Relaxed structures: GeSb4Te7

The amount of Cu in GeSb4Te7 was varied, by putting it in place of one Sb atom (site 1 of 2) in cells of 36 and 12 atoms. In each cell the atoms and the lattice relaxed.

Cu substituting for Sb (site 1 of 2) in GeSb4Te7 (P-3m1), 8.33% Cu, relaxed in r2SCAN+rVV10:
{"group": "P31m", "cell": {"a": 7.318, "c": 24.201}, "sites": [["Cu", "1a", 0, 0, 0.1972], ["Ge", "3c", 0, 0.6526, 0.0031], ["Sb", "1a", 0, 0, 0.4159], ["Sb", "2b", "1/3", "2/3", 0.1536], ["Sb", "2b", "1/3", "2/3", 0.4154], ["Sb", "3c", 0, 0.3277, 0.8469], ["Sb", "3c", 0, 0.3329, 0.5816], ["Te", "1a", 0, 0, 0.6529], ["Te", "1a", 0, 0, 0.9256], ["Te", "2b", "1/3", "2/3", 0.6531], ["Te", "2b", "1/3", "2/3", 0.9279], ["Te", "3c", 0, 0.3277, 0.0666], ["Te", "3c", 0, 0.3307, 0.3443], ["Te", "3c", 0, 0.6644, 0.2205], ["Te", "3c", 0, 0.6658, 0.4987], ["Te", "3c", 0, 0.668, 0.7745]]}

Cu substituting for Sb (site 1 of 2) in GeSb4Te7 (P-3m1), 8.33% Cu, relaxed in rVV10:
{"group": "P31m", "cell": {"a": 7.505, "c": 24.185}, "sites": [["Cu", "1a", 0, 0, 0.8014], ["Ge", "3c", 0, 0.3489, 0.9962], ["Sb", "1a", 0, 0, 0.586], ["Sb", "2b", "1/3", "2/3", 0.5859], ["Sb", "2b", "1/3", "2/3", 0.8429], ["Sb", "3c", 0, 0.6675, 0.4165], ["Sb", "3c", 0, 0.6732, 0.1567], ["Te", "1a", 0, 0, 0.0766], ["Te", "1a", 0, 0, 0.344], ["Te", "2b", "1/3", "2/3", 0.0742], ["Te", "2b", "1/3", "2/3", 0.3443], ["Te", "3c", 0, 0.3317, 0.7756], ["Te", "3c", 0, 0.3329, 0.2301], ["Te", "3c", 0, 0.3338, 0.5013], ["Te", "3c", 0, 0.6681, 0.658], ["Te", "3c", 0, 0.6717, 0.9314]]}

Cu substituting for Sb (site 1 of 2) in GeSb4Te7 (P-3m1), 25% Cu, relaxed in r2SCAN+rVV10:
12
Lattice="2.2105 -3.672 -0.1049 2.0842 3.5992 0.0099 -0.5101 0.3558 22.8184" pbc="T T T"
Ge 0.137 -0.149 0.43
Te 2.536 0.916 2.039
Cu 1.689 -1.059 3.733
Te 3.86 0.055 4.698
Te 1.634 1.558 7.396
Sb 1.752 -0.938 9.072
Te 3.928 0.229 11.06
Sb 1.845 1.413 13.107
Te 1.938 -1.038 14.793
Te -0.284 0.249 17.796
Sb 1.743 1.449 19.494
Te 2.005 -1.095 21.463

Cu substituting for Sb (site 1 of 2) in GeSb4Te7 (P-3m1), 25% Cu, relaxed in rVV10:
12
Lattice="2.2632 -3.7598 -0.1012 2.1286 3.6821 0.0077 -0.5102 0.3434 22.9908" pbc="T T T"
Ge 0.129 -0.121 0.399
Te 2.589 0.956 2.057
Cu 1.751 -1.072 3.796
Te 3.965 0.074 4.786
Te 1.683 1.552 7.463
Sb 1.818 -1.005 9.164
Te 4.017 0.206 11.195
Sb 1.888 1.421 13.28
Te 1.979 -1.081 14.996
Te -0.301 0.237 17.813
Sb 1.781 1.467 19.538
Te 2.064 -1.139 21.555
